Computed properties of Cu4Al3GaSe2Te6 (P1)

Cu4Al3GaSe2Te6 was derived from Cu2Ga2SeTe3 (C2) by rearranging the Cu and Ga atoms into a pattern of space group Cm, then replacing 75% of the Ga by Al in an ordered pattern.

VASP relaxed the cell in r2SCAN, with PBE PAW potentials (Al, Cu, Ga_d, Se, Te), a 500 eV cutoff, Gaussian smearing of 0.02 eV. That geometry also served for the hybrid HSE06 (VASP). A copy was also relaxed with PBEsol (VASP).

Computing times, on virtual CPUs of a shared Intel Xeon server
Method | k-points | One run
r2SCAN (VASP) | 4×4×3 | not given
r2SCAN (GPAW) | 4×4×3 | 20 min on 8 CPUs
PBEsol (VASP) | 4×4×3 | not given
sX-LDA (VASP) | 2×2×2 | not given
HSE06 (VASP) | 2×2×2 | not given
One run is the wall time to compute the 16-atom cell from scratch, at fixed geometry with those k-points, plus any analysis of its bands, orbitals and charges, which differs between methods.

Spin-orbit coupling is left out of the properties listed below, though the crystal holds Te.

Triclinic, P1 (No. 1), with a = 7.235 Å, b = 7.244 Å, c = 8.382 Å, α = 89.7°, β = 89.7°, γ = 71.1°
Cu (0.750, 0.488, 0.376), (0.253, 0.992, 0.869), (0.259, 0.520, 0.635), (0.784, 0.997, 0.635)
Ga (0.738, 0.993, 0.137)
Al (0.751, 0.488, 0.888), (0.251, 0.990, 0.411), (0.264, 0.478, 0.136)
Se (0.628, 0.369, 0.135), (0.134, 0.870, 0.638)
Te (0.630, 0.368, 0.633), (0.135, 0.872, 0.134), (0.627, 0.873, 0.874), (0.126, 0.374, 0.396), (0.135, 0.367, 0.877), (0.637, 0.861, 0.399)

Band gap (eV): r2SCAN gives 0.24, HSE06 gives 0.82, PBEsol gives 0.02
Formation energy (eV/atom): r2SCAN gives −0.438, PBEsol gives −0.309
Volume per atom (Å³): r2SCAN gives 25.97, PBEsol gives 25.52

The r2SCAN gap is so narrow that the bands may be crossed or inverted.

At 0 K, the machine-learned potential MACE-MPA-0 finds no imaginary vibration at the zone centre.